Relaxed structures: Ag2ZnSiO4

In Ag2ZnSiO4, one Ag atom in 8 (site 2 of 2) was replaced by Na, Ta or Ir. All runs used one cell of 32 atoms, in which the atoms and the lattice relaxed.

Ag2ZnSiO4 (Pc), relaxed in N12 (VASP):
{"group": "Pc", "cell": {"a": 5.442, "b": 5.471, "c": 8.726, "beta": 127.62}, "sites": [["Ag", "2a", 0.0223, 0.1996, 0.008], ["Ag", "2a", 0.2469, 0.3021, 0.7474], ["O", "2a", 0.0882, 0.2885, 0.2902], ["O", "2a", 0.4989, 0.152, 0.063], ["O", "2a", 0.6491, 0.4057, 0.7206], ["O", "2a", 0.797, 0.207, 0.4423], ["Si", "2a", 0.7596, 0.3103, 0.2544], ["Zn", "2a", 0.5069, 0.1912, 0.503]]}

Ag2ZnSiO4 (Pc), relaxed in r2SCAN+D3(BJ) (our DFT code):
{"group": "Pc", "cell": {"a": 5.451, "b": 5.406, "c": 8.749, "beta": 127.43}, "sites": [["Ag", "2a", 0.7571, 0.2954, 0.2567], ["Ag", "2a", 0.9702, 0.1994, 0.9871], ["O", "2a", 0.2077, 0.2061, 0.5594], ["O", "2a", 0.3489, 0.3974, 0.2768], ["O", "2a", 0.5013, 0.1568, 0.9396], ["O", "2a", 0.9098, 0.291, 0.7078], ["Si", "2a", 0.2409, 0.3135, 0.7457], ["Zn", "2a", 0.4951, 0.1905, 0.4979]]}

Na substituting for Ag (site 2 of 2) in Ag2ZnSiO4 (Pc), 1 in 8, relaxed in HSE06 (our DFT code):
32
Lattice="5.4341 5.5364 -0.0006 -5.4411 5.5443 -0.0064 -5.38 -0.0004 6.9709" pbc="T T T"
O 0.778 4.382 0.394
O 0.764 9.907 0.391
O -1.624 3.928 1.469
O -1.656 9.458 1.478
Ag -2.741 1.73 1.735
Si -0.011 3.817 1.711
Na -2.668 7.349 1.709
Si -0.042 9.36 1.706
O 0.462 2.268 1.955
O 0.348 7.786 1.954
O -5.051 4.719 3.016
O 0.379 4.711 3.032
Zn -5.433 6.611 3.428
Ag -2.719 4.416 3.499
Zn -0.022 6.592 3.468
Ag -2.738 10.05 3.479
O -1.939 6.698 3.841
O -1.895 1.174 3.896
O -4.316 7.136 4.936
O -4.311 1.571 4.955
Si -2.704 1.693 5.223
Ag -5.38 3.828 5.199
Si -2.704 7.244 5.174
Ag -5.395 9.369 5.204
O -2.287 8.808 5.436
O -2.301 3.26 5.483
O -7.758 6.365 6.548
O -2.306 6.365 6.504
Zn -8.129 4.471 6.932
Ag -5.424 6.613 6.896
Ag -5.441 1.102 6.957
Zn -2.688 4.497 6.952

Na substituting for Ag (site 2 of 2) in Ag2ZnSiO4 (Pc), 1 in 8, relaxed in PBEsol (our DFT code):
32
Lattice="5.3941 5.4335 -0.0125 -5.4453 5.4849 -0.0707 -5.3283 -0.0272 6.8815" pbc="T T T"
Zn 2.686 4.444 -0.004
O 0.738 9.757 0.316
O 0.771 4.317 0.356
O -1.654 3.867 1.424
O -1.703 9.31 1.424
Si -0.08 9.185 1.625
Si -0.036 3.718 1.659
Na -2.692 7.187 1.652
Ag -2.781 1.685 1.77
O 0.293 7.594 1.839
O 0.447 2.161 1.873
O -5.016 4.634 2.956
O 0.368 4.593 3.001
Zn -5.418 6.519 3.329
Ag -2.744 4.236 3.448
Zn -0.035 6.474 3.407
Ag -2.816 9.882 3.39
O -1.947 6.499 3.742
O -1.869 1.116 3.813
O -4.311 7.095 4.812
O -4.282 1.587 4.883
Ag -5.273 3.879 5.109
Si -2.687 7.125 5.06
Ag -5.329 9.36 5.085
Si -2.661 1.658 5.154
O -2.188 8.683 5.27
O -2.195 3.217 5.413
O -7.734 6.266 6.424
O -2.334 6.288 6.444
Ag -5.435 6.45 6.665
Ag -5.45 1.03 6.781
Zn -8.069 4.374 6.785

Na substituting for Ag (site 2 of 2) in Ag2ZnSiO4 (Pc), 1 in 8, relaxed in r2SCAN (our DFT code):
32
Lattice="5.4047 5.4735 -0.006 -5.4226 5.4922 -0.033 -5.3426 -0.0151 6.9573" pbc="T T T"
O 0.772 4.337 0.382
O 0.757 9.795 0.364
O -1.63 3.87 1.453
O -1.666 9.349 1.455
Ag -2.73 1.648 1.748
Si -0.017 3.761 1.695
Na -2.657 7.23 1.688
Si -0.051 9.247 1.677
O 0.472 2.217 1.933
O 0.336 7.672 1.921
O -5.024 4.666 2.992
O 0.371 4.65 3.02
Zn -5.405 6.549 3.396
Ag -2.714 4.306 3.49
Zn -0.024 6.523 3.458
Ag -2.753 9.928 3.453
O -1.936 6.595 3.808
O -1.874 1.148 3.889
O -4.288 1.564 4.941
O -4.302 7.093 4.894
Si -2.689 7.164 5.137
Si -2.68 1.666 5.219
Ag -5.316 3.865 5.175
Ag -5.35 9.355 5.167
O -2.234 8.718 5.392
O -2.254 3.226 5.481
O -7.728 6.286 6.52
O -2.315 6.294 6.482
Ag -5.4 6.533 6.828
Ag -5.433 1.073 6.915
Zn -8.077 4.398 6.902
Zn -2.662 4.436 6.947

Na substituting for Ag (site 2 of 2) in Ag2ZnSiO4 (Pc), 1 in 8, relaxed in N12 (VASP):
32
Lattice="5.3949 5.4787 -0.0029 -5.4106 5.4952 -0.0227 -5.3364 -0.0078 6.9105" pbc="T T T"
O 0.765 4.339 0.384
O 0.751 9.808 0.372
O -1.622 3.882 1.453
O -1.654 9.364 1.462
Ag -2.733 1.68 1.739
Si -0.02 3.765 1.687
Na -2.656 7.255 1.687
Si -0.05 9.259 1.676
O 0.457 2.228 1.919
O 0.331 7.693 1.913
O 0.375 4.649 3.002
O -5.01 4.667 2.978
Zn -5.395 6.548 3.383
Zn -0.02 6.521 3.434
Ag -2.743 9.957 3.44
Ag -2.708 4.328 3.472
O -1.928 6.604 3.801
O -1.874 1.158 3.861
O -4.272 1.561 4.911
O -4.283 7.089 4.873
Ag -5.32 3.841 5.147
Si -2.682 7.173 5.115
Ag -5.348 9.337 5.147
Si -2.676 1.673 5.182
O -2.263 3.226 5.444
O -2.244 8.722 5.363
O -7.704 6.3 6.481
O -2.305 6.31 6.45
Ag -5.388 6.541 6.79
Ag -5.423 1.083 6.867
Zn -8.069 4.417 6.86
Zn -2.665 4.451 6.902

Na substituting for Ag (site 2 of 2) in Ag2ZnSiO4 (Pc), 1 in 8, relaxed in r2SCAN+D3(BJ) (our DFT code):
32
Lattice="5.38 5.4394 -0.0017 -5.3956 5.4557 -0.0348 -5.3131 -0.0147 6.9388" pbc="T T T"
Zn 2.668 4.421 -0.003
O 0.765 4.315 0.38
O 0.754 9.735 0.363
O -1.627 3.831 1.453
O -1.66 9.276 1.455
Ag -2.708 1.608 1.744
Si -0.015 3.734 1.691
Na -2.639 7.167 1.685
Si -0.047 9.182 1.675
O 0.487 2.196 1.927
O 0.349 7.613 1.916
O -4.997 4.633 2.983
O 0.368 4.619 3.016
Zn -5.374 6.51 3.388
Ag -2.743 9.86 3.44
Ag -2.702 4.274 3.479
Zn -0.022 6.486 3.456
O -1.93 6.552 3.792
O -1.863 1.138 3.88
O -4.27 1.561 4.933
O -4.284 7.061 4.885
Si -2.673 7.124 5.122
Si -2.665 1.659 5.208
Ag -5.28 3.858 5.162
Ag -5.319 9.316 5.157
O -2.208 8.672 5.374
O -2.233 3.214 5.466
O -7.689 6.249 6.51
O -2.298 6.257 6.465
Ag -5.374 6.503 6.81
Ag -5.406 1.072 6.902
Zn -8.031 4.366 6.885

Na substituting for Ag (site 2 of 2) in Ag2ZnSiO4 (Pc), 1 in 8, relaxed in r2SCANh (our DFT code):
32
Lattice="5.3973 5.4785 -0.0032 -5.4047 5.4868 -0.0172 -5.3384 -0.0086 6.9539" pbc="T T T"
O 0.771 4.337 0.388
O 0.762 9.798 0.381
O -1.621 3.869 1.46
O -1.652 9.352 1.466
Ag -2.719 1.658 1.737
Si -0.011 3.767 1.701
Na -2.642 7.241 1.695
Si -0.043 9.253 1.692
O 0.473 2.226 1.942
O 0.347 7.685 1.939
O -5.015 4.666 3.002
O 0.374 4.657 3.021
Zn -5.391 6.546 3.41
Ag -2.704 4.335 3.486
Zn -0.022 6.524 3.461
Ag -2.728 9.935 3.462
O -1.93 6.614 3.819
O -1.875 1.158 3.887
O -4.283 1.56 4.941
O -4.294 7.079 4.912
Si -2.685 7.168 5.148
Si -2.68 1.672 5.213
Ag -5.324 3.839 5.181
Ag -5.347 9.328 5.181
O -2.249 8.722 5.408
O -2.267 3.231 5.473
O -7.705 6.29 6.526
O -2.298 6.296 6.481
Ag -5.412 1.082 6.926
Zn -8.064 4.408 6.911
Zn -2.664 4.442 6.939
Ag -5.382 6.545 6.859

Ir substituting for Ag (site 2 of 2) in Ag2ZnSiO4 (Pc), 1 in 8, relaxed in HSE06 (our DFT code):
32
Lattice="5.4819 5.5441 0.064 -5.48 5.5431 0.0882 -5.4389 0.0975 6.8878" pbc="T T T"
Zn 2.682 4.325 0.099
Ag 0.158 1.237 0.202
O 0.747 4.399 0.477
O 0.613 9.955 0.461
Ag -2.628 1.63 1.52
O -1.741 4.689 1.621
O -1.653 8.929 1.575
Ir -1.935 6.779 1.677
Si -0.182 4.098 1.785
Si -0.041 9.328 1.823
O -0.337 2.496 1.978
O 0.879 8.068 2.27
O -5.449 4.862 2.984
O 0.477 4.772 3.117
Zn 0.16 6.685 3.457
Zn -5.587 6.751 3.5
Ag -2.686 10.016 3.498
Ag -3.101 4.553 3.568
O -1.78 6.952 3.801
O -2.016 1.145 3.899
O -4.252 7.1 4.855
O -4.379 1.605 5.028
Si -2.771 1.764 5.187
Ag -5.512 3.881 5.22
Si -2.654 7.262 5.158
Ag -5.566 9.414 5.252
O -2.385 3.337 5.396
O -2.34 8.806 5.63
O -2.24 6.244 6.38
O -7.786 6.441 6.595
Zn -8.381 4.548 6.908
Ag -5.225 6.872 6.9

Ir substituting for Ag (site 2 of 2) in Ag2ZnSiO4 (Pc), 1 in 8, relaxed in PBEsol (our DFT code):
32
Lattice="5.4006 5.4081 0.1076 -5.5226 5.5284 0.1941 -5.4608 0.2505 6.8432" pbc="T T T"
Ag 0.2 1.428 0.09
Zn 2.609 4.242 0.184
O 0.681 4.444 0.516
O 0.485 9.891 0.597
Ag 2.621 7.016 1.595
O -1.835 4.601 1.71
O -1.768 8.779 1.707
Si -0.255 4.042 1.809
Ir -1.964 6.678 1.77
O -0.383 2.417 1.877
Si -0.155 9.236 1.96
O 0.851 8.053 2.485
O -5.596 4.919 3.082
O 0.406 4.627 3.196
Zn 0.071 6.56 3.477
Ag -2.817 10.053 3.487
Ag -3.23 4.641 3.643
Zn -5.656 6.805 3.597
O -2.032 1.279 3.834
O -1.853 6.911 3.863
O -4.33 7.064 4.941
O -4.374 1.43 5.023
Si -2.793 1.805 5.168
Si -2.724 7.275 5.216
Ag -5.551 4.029 5.264
O -2.524 3.408 5.421
Ag -5.735 9.391 5.43
O -2.443 8.853 5.621
O -2.262 6.293 6.465
O -7.743 6.468 6.652
Zn -8.474 4.603 6.924
Ag -5.302 7.025 6.957

Ir substituting for Ag (site 2 of 2) in Ag2ZnSiO4 (Pc), 1 in 8, relaxed in r2SCAN (our DFT code):
32
Lattice="5.417 5.4994 0.0824 -5.4488 5.5314 0.1444 -5.4152 0.1596 6.9035" pbc="T T T"
Zn 2.637 4.294 0.134
Ag 0.187 1.291 0.215
O 0.712 4.419 0.502
O 0.572 9.933 0.521
Ag -2.652 1.566 1.508
O -1.679 8.88 1.64
O -1.774 4.645 1.668
Ir -1.952 6.741 1.721
Si -0.205 4.083 1.813
Si -0.072 9.31 1.889
O -0.337 2.48 1.986
O 0.875 8.079 2.367
O -5.47 4.9 3.024
O 0.448 4.751 3.154
Zn 0.127 6.661 3.48
Ag -2.694 10.02 3.538
Ag -3.114 4.587 3.634
Zn -5.575 6.77 3.584
O -1.8 6.956 3.843
O -2.03 1.208 3.892
O -4.251 7.086 4.932
O -4.383 1.582 5.054
Si -2.779 1.786 5.203
Si -2.651 7.263 5.213
Ag -5.462 3.932 5.254
Ag -5.57 9.418 5.345
O -2.421 3.362 5.448
O -2.346 8.811 5.678
O -2.21 6.246 6.425
O -7.72 6.436 6.642
Zn -8.347 4.553 6.951
Ag -5.22 6.953 6.971

Ir substituting for Ag (site 2 of 2) in Ag2ZnSiO4 (Pc), 1 in 8, relaxed in N12 (VASP):
32
Lattice="5.4327 5.4856 0.0926 -5.4606 5.5142 0.1219 -5.4084 0.1508 6.8342" pbc="T T T"
Zn 2.646 4.288 0.127
Ag 0.091 1.265 0.157
O 0.724 4.394 0.49
O 0.577 9.906 0.511
Ag -2.642 1.566 1.533
O -1.745 4.64 1.646
O -1.669 8.856 1.612
Ir -1.931 6.727 1.714
Si -0.191 4.067 1.791
Si -0.068 9.269 1.859
O -0.324 2.474 1.952
O 0.869 8.038 2.317
O -5.464 4.858 2.984
O 0.463 4.72 3.127
Zn 0.145 6.628 3.458
Zn -5.563 6.733 3.514
Ag -2.693 10.013 3.487
Ag -3.122 4.566 3.576
O -1.778 6.931 3.82
O -1.997 1.186 3.88
O -4.238 7.069 4.86
O -4.348 1.592 4.995
Si -2.757 1.787 5.162
Ag -5.48 3.905 5.2
Si -2.653 7.252 5.157
Ag -5.551 9.342 5.288
O -2.392 3.354 5.376
O -2.353 8.791 5.613
O -2.235 6.246 6.374
O -7.742 6.44 6.589
Zn -8.347 4.554 6.881
Ag -5.193 6.906 6.909

Ir substituting for Ag (site 2 of 2) in Ag2ZnSiO4 (Pc), 1 in 8, relaxed in r2SCAN+D3(BJ) (our DFT code):
32
Lattice="5.362 5.473 0.0761 -5.4041 5.5147 0.1669 -5.3838 0.1743 6.9069" pbc="T T T"
Zn 2.604 4.277 0.129
Ag 0.256 1.291 0.262
O 0.687 4.413 0.499
O 0.543 9.892 0.523
Ag 2.732 7.021 1.576
O -1.788 4.622 1.681
Ir -1.968 6.714 1.728
O -1.692 8.841 1.656
Si -0.218 4.075 1.814
Si -0.09 9.277 1.896
O -0.341 2.476 1.994
O 0.869 8.059 2.38
O -5.44 4.899 3.028
O 0.438 4.745 3.149
Zn 0.104 6.645 3.479
Zn -5.544 6.756 3.613
Ag -2.68 9.97 3.559
Ag -3.095 4.585 3.651
O -1.817 6.942 3.843
O -2.042 1.214 3.88
O -4.241 7.064 4.968
O -4.379 1.586 5.07
Si -2.775 1.786 5.199
Si -2.64 7.239 5.228
Ag -5.418 3.935 5.254
Ag -5.54 9.409 5.349
O -2.415 3.358 5.453
O -2.332 8.783 5.691
O -2.179 6.224 6.43
O -7.656 6.415 6.649
Zn -8.298 4.539 6.959
Ag -5.194 6.959 7.002

Ir substituting for Ag (site 2 of 2) in Ag2ZnSiO4 (Pc), 1 in 8, relaxed in r2SCANh (our DFT code):
32
Lattice="5.4162 5.5076 0.0679 -5.4245 5.5164 0.1171 -5.3945 0.1222 6.8913" pbc="T T T"
Zn 2.644 4.294 0.113
Ag 0.177 1.252 0.221
O 0.722 4.394 0.482
O 0.59 9.908 0.481
Ag -2.614 1.569 1.512
O -1.754 4.645 1.643
O -1.658 8.88 1.605
Ir -1.945 6.737 1.694
Si -0.192 4.077 1.795
Si -0.053 9.291 1.848
O -0.329 2.481 1.988
O 0.877 8.047 2.308
O -5.417 4.866 2.996
O 0.464 4.758 3.121
Zn -5.541 6.736 3.54
Zn 0.144 6.659 3.461
Ag -2.663 9.968 3.528
Ag -3.074 4.547 3.605
O -1.782 6.932 3.814
O -2.019 1.168 3.886
O -4.228 7.072 4.895
O -4.367 1.601 5.04
Si -2.762 1.765 5.188
Ag -5.444 3.91 5.223
Si -2.631 7.233 5.182
Ag -5.518 9.397 5.279
O -2.379 3.332 5.42
O -2.316 8.771 5.658
O -2.204 6.211 6.39
O -7.702 6.405 6.605
Zn -8.309 4.525 6.924
Ag -5.191 6.889 6.932
